Relaxed structures: Ni2AuAgIn2

In Ni2AuAgIn2, every Au atom was replaced by Co, Cu or Pd. Each began in the structure of Ni2AuAgIn2, and the atoms and the lattice relaxed within its symmetry.

Ni2AuAgIn2 (Amm2), relaxed in PBEsol (VASP):
{"group": "Amm2", "cell": {"a": 4.342, "b": 5.59, "c": 8.812}, "sites": [["Ag", "2a", 0, 0, 0.5063], ["Au", "2b", 0.5, 0, 0.734], ["In", "2a", 0, 0, 0.9853], ["In", "2b", 0.5, 0, 0.2847], ["Ni", "4d", 0, 0.2352, 0.2449]]}

Ni2CoAgIn2 (Amm2), spin-polarized, unstable to distortion according to a learned potential, relaxed in PBEsol (VASP):
{"group": "Amm2", "cell": {"a": 4.144, "b": 5.431, "c": 8.968}, "sites": [["Ag", "2a", 0, 0, 0.4963], ["Co", "2b", 0.5, 0, 0.742], ["In", "2a", 0, 0, 0.9967], ["In", "2b", 0.5, 0, 0.2756], ["Ni", "4d", 0, 0.2289, 0.7447]]}

Ni2CuAgIn2 (Amm2), relaxed in r2SCAN (VASP):
{"group": "Amm2", "cell": {"a": 4.235, "b": 5.468, "c": 8.978}, "sites": [["Ag", "2a", 0, 0, 0.5038], ["Cu", "2b", 0.5, 0, 0.7303], ["In", "2a", 0, 0, 0.9929], ["In", "2b", 0.5, 0, 0.2785], ["Ni", "4d", 0, 0.2432, 0.7472]]}

Ni2PdAgIn2 (Amm2), relaxed in PBEsol (VASP):
{"group": "Amm2", "cell": {"a": 4.308, "b": 5.527, "c": 8.798}, "sites": [["Ag", "2a", 0, 0, 0.5071], ["In", "2a", 0, 0, 0.9791], ["In", "2b", 0.5, 0, 0.2818], ["Ni", "4d", 0, 0.2336, 0.2413], ["Pd", "2b", 0.5, 0, 0.7495]]}

Ni2CoAgIn2 (Amm2), held on the lattice of Ni2AuAgIn2, spin-polarized, relaxed in r2SCAN (VASP):
{"group": "Amm2", "cell": {"a": 4.372, "b": 5.643, "c": 8.865}, "sites": [["Ag", "2a", 0, 0, 0.4964], ["Co", "2b", 0.5, 0, 0.736], ["In", "2a", 0, 0, 0.999], ["In", "2b", 0.5, 0, 0.2746], ["Ni", "4d", 0, 0.2311, 0.747]]}

Ni2CoAgIn2 (Amm2), held on the lattice of Ni2AuAgIn2, spin-polarized, relaxed in PBEsol (VASP):
{"group": "Amm2", "cell": {"a": 4.342, "b": 5.59, "c": 8.812}, "sites": [["Ag", "2a", 0, 0, 0.4942], ["Co", "2b", 0.5, 0, 0.7412], ["In", "2a", 0, 0, 0.9988], ["In", "2b", 0.5, 0, 0.2746], ["Ni", "4d", 0, 0.2277, 0.7456]]}
